Relaxed structures: PtPdSe4

Biaxial strain was applied to PtPdSe4 in the (001) plane. Positive strain is tensile. Indices refer to the conventional cell of the ordered crystal (P21/c). The atoms and the rest of the lattice relaxed, so that the only stress is the imposed one.

PtPdSe4 (P21/c), relaxed in r2SCAN+rVV10 (our DFT code):
{"group": "P2_1/c", "cell": {"a": 5.734, "b": 5.875, "c": 8.0, "beta": 90.77}, "sites": [["Pd", "2a", 0, 0, 0], ["Pt", "2d", 0.5, 0, 0.5], ["Se", "4e", 0.1116, 0.1188, 0.4085], ["Se", "4e", 0.3879, 0.6207, 0.4083]]}

PtPdSe4 (P21/c), relaxed in rVV10 (our DFT code):
{"group": "P2_1/c", "cell": {"a": 5.87, "b": 6.005, "c": 7.957, "beta": 90.79}, "sites": [["Pd", "2a", 0, 0, 0], ["Pt", "2d", 0.5, 0, 0.5], ["Se", "4e", 0.1122, 0.1188, 0.4058], ["Se", "4e", 0.3875, 0.6207, 0.4053]]}

PtPdSe4 (P21/c), relaxed in optB88-vdW (CP2K):
{"group": "P2_1/c", "cell": {"a": 5.848, "b": 5.992, "c": 7.958, "beta": 90.44}, "sites": [["Pd", "2a", 0, 0, 0], ["Pt", "2d", 0.5, 0, 0.5], ["Se", "4e", 0.1125, 0.1183, 0.4042], ["Se", "4e", 0.3894, 0.6206, 0.4035]]}

PtPdSe4 (P21/c), +1.5% biaxial strain in the (001) plane, relaxed in r2SCAN+rVV10 (our DFT code):
{"group": "P2_1/c", "cell": {"a": 5.82, "b": 5.963, "c": 7.823, "beta": 91.08}, "sites": [["Pd", "2a", 0, 0, 0], ["Pt", "2d", 0.5, 0, 0.5], ["Se", "4e", 0.1143, 0.1204, 0.4109], ["Se", "4e", 0.3845, 0.6228, 0.411]]}

PtPdSe4 (P21/c), +1.5% biaxial strain in the (001) plane, relaxed in rVV10 (our DFT code):
{"group": "P2_1/c", "cell": {"a": 5.958, "b": 6.095, "c": 7.693, "beta": 91.05}, "sites": [["Pd", "2a", 0, 0, 0], ["Pt", "2d", 0.5, 0, 0.5], ["Se", "4e", 0.1143, 0.1195, 0.4067], ["Se", "4e", 0.3848, 0.6222, 0.4065]]}

PtPdSe4 (P21/c), +1.5% biaxial strain in the (001) plane, relaxed in optB88-vdW (CP2K):
{"group": "P2_1/c", "cell": {"a": 5.936, "b": 6.082, "c": 7.631, "beta": 90.7}, "sites": [["Pd", "2a", 0, 0, 0], ["Pt", "2d", 0.5, 0, 0.5], ["Se", "4e", 0.1143, 0.119, 0.4041], ["Se", "4e", 0.3869, 0.6221, 0.4035]]}

PtPdSe4 (P21/c), +3% biaxial strain in the (001) plane, relaxed in r2SCAN+rVV10 (our DFT code):
{"group": "P2_1/c", "cell": {"a": 5.907, "b": 6.051, "c": 7.595, "beta": 91.37}, "sites": [["Pd", "2a", 0, 0, 0], ["Pt", "2d", 0.5, 0, 0.5], ["Se", "4e", 0.1161, 0.1209, 0.4124], ["Se", "4e", 0.382, 0.6243, 0.4128]]}

PtPdSe4 (P21/c), +3% biaxial strain in the (001) plane, relaxed in rVV10 (our DFT code):
{"group": "P2_1/c", "cell": {"a": 6.046, "b": 6.185, "c": 7.381, "beta": 91.25}, "sites": [["Pd", "2a", 0, 0, 0], ["Pt", "2d", 0.5, 0, 0.5], ["Se", "4e", 0.1154, 0.1193, 0.4055], ["Se", "4e", 0.3837, 0.6233, 0.4059]]}

PtPdSe4 (P21/c), +3% biaxial strain in the (001) plane, relaxed in optB88-vdW (CP2K):
{"group": "P2_1/c", "cell": {"a": 6.024, "b": 6.172, "c": 7.198, "beta": 90.77}, "sites": [["Pd", "2a", 0, 0, 0], ["Pt", "2d", 0.5, 0, 0.5], ["Se", "4e", 0.1158, 0.1183, 0.4001], ["Se", "4e", 0.3865, 0.6224, 0.3991]]}

PtPdSe4 (P21/c), +4.5% biaxial strain in the (001) plane, relaxed in r2SCAN+rVV10 (our DFT code):
{"group": "P2_1/c", "cell": {"a": 5.993, "b": 6.14, "c": 7.268, "beta": 91.63}, "sites": [["Pd", "2a", 0, 0, 0], ["Pt", "2d", 0.5, 0, 0.5], ["Se", "4e", 0.1171, 0.1195, 0.4118], ["Se", "4e", 0.3814, 0.6246, 0.4129]]}

PtPdSe4 (P21/c), +4.5% biaxial strain in the (001) plane, relaxed in rVV10 (our DFT code):
{"group": "P2_1/c", "cell": {"a": 6.134, "b": 6.275, "c": 7.023, "beta": 91.26}, "sites": [["Pd", "2a", 0, 0, 0], ["Pt", "2d", 0.5, 0, 0.5], ["Se", "4e", 0.1163, 0.1176, 0.4013], ["Se", "4e", 0.3841, 0.6228, 0.4018]]}

PtPdSe4 (P21/c), +4.5% biaxial strain in the (001) plane, relaxed in optB88-vdW (CP2K) (doubtful: it relaxed to a cell whose proportions differ from the given one's by over 8%):
{"group": "P2_1/c", "cell": {"a": 6.111, "b": 6.261, "c": 6.673, "beta": 90.46}, "sites": [["Pd", "2a", 0, 0, 0], ["Pt", "2d", 0.5, 0, 0.5], ["Se", "4e", 0.1162, 0.1157, 0.391], ["Se", "4e", 0.3869, 0.6204, 0.3862]]}

PtPdSe4 (P21/c), +4.5% biaxial strain in the (001) plane, other dimensions held, relaxed in r2SCAN+rVV10 (our DFT code):
{"group": "P2_1/c", "cell": {"a": 5.992, "b": 6.14, "c": 8.0, "beta": 90.81}, "sites": [["Pd", "2a", 0, 0, 0], ["Pt", "2d", 0.5, 0, 0.5], ["Se", "4e", 0.12, 0.1226, 0.4206], ["Se", "4e", 0.3809, 0.6266, 0.4208]]}

PtPdSe4 (P21/c), +4.5% biaxial strain in the (001) plane, other dimensions held, relaxed in rVV10 (our DFT code):
{"group": "P2_1/c", "cell": {"a": 6.134, "b": 6.275, "c": 7.951, "beta": 90.82}, "sites": [["Pd", "2a", 0, 0, 0], ["Pt", "2d", 0.5, 0, 0.5], ["Se", "4e", 0.1199, 0.1219, 0.4173], ["Se", "4e", 0.3814, 0.626, 0.4173]]}

PtPdSe4 (P21/c), +4.5% biaxial strain in the (001) plane, other dimensions held, relaxed in optB88-vdW (CP2K):
{"group": "P2_1/c", "cell": {"a": 6.111, "b": 6.261, "c": 7.957, "beta": 90.51}, "sites": [["Pd", "2a", 0, 0, 0], ["Pt", "2d", 0.5, 0, 0.5], ["Se", "4e", 0.1202, 0.1216, 0.4156], ["Se", "4e", 0.3829, 0.6262, 0.4154]]}
